Relaxed structures: Zn3STe2

Films of Zn3STe2 were cut with (010) or (100) faces. Each has the bulk's composition, and bare surfaces. Indices refer to the conventional cell of the ordered crystal (Imm2). On the cubic axes of the simpler crystal in which S and Te aren't told apart, (010) is of the type {110} and (100) is of the type {110}. The in-plane lattice was held at the bulk's, and all atoms relaxed.

The (010) surface of Zn3STe2 (Imm2), 12.4 Å film, relaxed in HSE06:
12
Lattice="5.8803 0 0 0 4.181 0 0 0 23.2708" pbc="T T F"
Te 4.431 2.09 6.234
Zn 3.181 0 7.08
Zn 0.102 2.09 8.376
S 1.377 0 8.518
Zn 2.729 0 10.467
Te 4.351 2.09 10.514
Te 1.411 0 12.756
Zn 5.669 2.09 12.803
S 4.317 2.09 14.753
Zn 3.042 0 14.895
Zn 0.24 2.09 16.191
Te 1.491 0 17.037

The (010) surface of Zn3STe2 (Imm2), 12.4 Å film, relaxed in PBEsol:
12
Lattice="5.8017 0 0 0 4.1278 0 0 0 23.2708" pbc="T T F"
Te 4.378 2.064 6.296
Zn 3.151 0 7.17
Zn 0.099 2.064 8.423
S 1.344 0 8.559
Zn 2.69 0 10.472
Te 4.294 2.064 10.532
Te 1.393 0 12.738
Zn 5.591 2.064 12.799
S 4.244 2.064 14.712
Zn 3 0 14.848
Zn 0.25 2.064 16.1
Te 1.477 0 16.975

The (010) surface of Zn3STe2 (Imm2), 12.4 Å film, relaxed in r2SCAN:
12
Lattice="5.8434 0 0 0 4.1609 0 0 0 23.2708" pbc="T T F"
Te 4.402 2.08 6.26
Zn 3.168 0 7.119
Zn 0.101 2.08 8.396
S 1.364 0 8.534
Zn 2.711 0 10.468
Te 4.323 2.08 10.523
Te 1.401 0 12.748
Zn 5.633 2.08 12.803
S 4.286 2.08 14.737
Zn 3.023 0 14.875
Zn 0.246 2.08 16.152
Te 1.481 0 17.01

The (100) surface of Zn3STe2 (Imm2), 12.4 Å film, relaxed in HSE06:
36
Lattice="5.8803 0 0 0 12.5447 0 0 0 23.3194" pbc="T T F"
Te 4.408 4.217 6.15
Te 4.408 8.327 6.15
S 4.365 0 6.561
Zn 5.45 1.967 6.904
Zn 5.45 10.578 6.904
Zn 5.731 6.272 7.047
Zn 2.954 4.352 8.356
Zn 2.954 8.192 8.356
Te 1.569 2.085 8.544
Te 1.569 10.46 8.544
Zn 3.207 0 8.58
S 1.563 6.272 8.606
S 4.49 0 10.631
Te 4.486 4.217 10.552
Te 4.486 8.328 10.552
Zn 5.854 1.934 10.662
Zn 0.296 6.272 10.671
Zn 5.854 10.611 10.662
Zn 3.236 0 12.648
Zn 2.914 4.339 12.658
S 1.55 6.272 12.689
Zn 2.914 8.206 12.658
Te 1.546 2.056 12.768
Te 1.546 10.489 12.768
S 4.503 0 14.713
Zn 0.267 6.272 14.739
Te 4.509 4.187 14.776
Te 4.509 8.357 14.776
Zn 0.014 1.92 14.963
Zn 0.014 10.625 14.963
Zn 2.79 0 16.272
Zn 2.51 4.306 16.415
Zn 2.51 8.239 16.415
S 1.425 6.272 16.758
Te 1.467 2.055 17.169
Te 1.467 10.49 17.169

The (100) surface of Zn3STe2 (Imm2), 12.4 Å film, relaxed in PBEsol:
36
Lattice="5.8017 0 0 0 12.3836 0 0 0 23.3194" pbc="T T F"
Te 4.341 4.167 6.208
Te 4.341 8.217 6.208
S 4.29 0 6.594
Zn 5.362 1.94 6.988
Zn 5.362 10.444 6.988
Zn 5.639 6.192 7.139
Zn 2.922 4.305 8.401
Zn 2.922 8.078 8.401
Zn 3.18 0 8.615
Te 1.559 2.06 8.584
Te 1.559 10.323 8.584
S 1.547 6.192 8.661
S 4.434 0 10.634
Te 4.429 4.163 10.568
Te 4.429 8.221 10.568
Zn 5.777 1.907 10.668
Zn 0.299 6.192 10.693
Zn 5.777 10.477 10.668
Zn 3.2 0 12.626
Zn 2.876 4.285 12.651
S 1.533 6.192 12.686
Zn 2.876 8.099 12.651
Te 1.528 2.029 12.752
Te 1.528 10.355 12.752
S 4.448 0 14.658
Te 4.46 4.131 14.736
Zn 0.279 6.192 14.705
Te 4.46 8.252 14.736
Zn 0.021 1.887 14.918
Zn 0.021 10.497 14.918
Zn 2.739 0 16.181
Zn 2.461 4.252 16.332
Zn 2.461 8.132 16.332
S 1.389 6.192 16.725
Te 1.44 2.025 17.111
Te 1.44 10.359 17.111

The (100) surface of Zn3STe2 (Imm2), 12.4 Å film, relaxed in r2SCAN:
36
Lattice="5.8434 0 0 0 12.4782 0 0 0 23.3194" pbc="T T F"
Te 4.379 4.195 6.174
Te 4.379 8.284 6.174
S 4.334 0 6.581
Zn 5.404 1.956 6.944
Zn 5.404 10.523 6.944
Zn 5.687 6.239 7.084
Zn 2.939 4.333 8.376
Zn 2.939 8.145 8.376
Zn 3.193 0 8.597
Te 1.563 2.074 8.556
S 1.555 6.239 8.626
Te 1.563 10.404 8.556
S 4.464 0 10.633
Te 4.46 4.195 10.561
Te 4.46 8.283 10.561
Zn 5.818 1.922 10.662
Zn 0.3 6.239 10.678
Zn 5.818 10.556 10.662
Zn 3.222 0 12.641
Zn 2.897 4.317 12.657
S 1.542 6.239 12.686
Zn 2.897 8.161 12.657
Te 1.538 2.044 12.759
Te 1.538 10.434 12.759
S 4.477 0 14.694
Zn 0.272 6.239 14.722
Te 4.485 4.165 14.763
Te 4.485 8.313 14.763
Zn 0.017 1.906 14.943
Zn 0.017 10.572 14.943
Zn 2.766 0 16.235
Zn 2.482 4.284 16.376
Zn 2.482 8.195 16.376
S 1.413 6.239 16.739
Te 1.457 2.045 17.145
Te 1.457 10.434 17.145
